Cu6InGe (P4/mmm)

Cu6InGe was modelled from Ni6InGe (P4/mmm) by replacing Ni by Cu.

Method
Structure relaxed by PBEsol in our DFT code. Relaxed separately: the hybrid HSE06 (our DFT code), the machine-learned potential PET-OMat-S and optB88-vdW (VASP).

Computing times, on virtual CPUs of a shared AMD EPYC server
Method | k-points | One run
PBEsol (our DFT code) | 11×11×5 | 46 s on 1 CPU
optB88-vdW (VASP) | 11×11×5 | not given
r2SCAN (our DFT code) | 11×11×5 | 28 s on 1 CPU
MVS (VASP) | 11×11×5 | not given
HSE06 (our DFT code) | 9×9×4 | 44 s on 6 CPUs
PET-OMat-S | n/a | under 1 s on 1 CPU
One run is the wall time to compute the 8-atom cell from scratch, at fixed geometry with those k-points, plus any analysis of its bands, orbitals and charges, which differs between methods.

HSE06 tends to make a metal's bands too wide and its moments too large, so a GGA is often nearer to measurement. The density of states is a broadened average over interpolated bands, and can be 20% or more from the value at the Fermi level itself.

Structure
The crystal is tetragonal (P4/mmm). Its primitive cell in extended XYZ format, in Å:
8
Lattice="3.7474 0 0 0 3.7474 0 0 0 7.3477" pbc="T T T"
Cu 0 0 0
Cu 0 0 3.674
Cu 0 1.874 1.936
Cu 0 1.874 5.412
Cu 1.874 0 1.936
Cu 1.874 0 5.412
Ge 1.874 1.874 3.674
In 1.874 1.874 0

Stability
At 0 K, PBEsol finds no imaginary vibration at the zone centre, though HSE06 finds almost no stiffness against one strain.

Properties
Property | PBEsol | HSE06 | PET-OMat-S | optB88-vdW
Formation energy (eV/atom) | 0.004 | −0.025 | 0.025 | 0.052
Volume per atom (Å³) | 12.90 | 13.50 | 13.52 | 13.72
Bulk modulus (GPa) | 141 | n/a | 113 | n/a
Density of states at E_F (states/eV per atom) | 0.28 | 0.22 | n/a | 0.29
Shear modulus (GPa) | 45 | n/a | 30 | n/a
Debye temperature from elasticity (K) | 317 | n/a | 263 | n/a
Highest phonon at Γ (cm⁻¹) | 222 | n/a | 206 | n/a

It has no band gap in PBEsol. It has none in HSE06 either. The hybrid HSE12s in our DFT code has no result, as it relaxes the parent to another structure.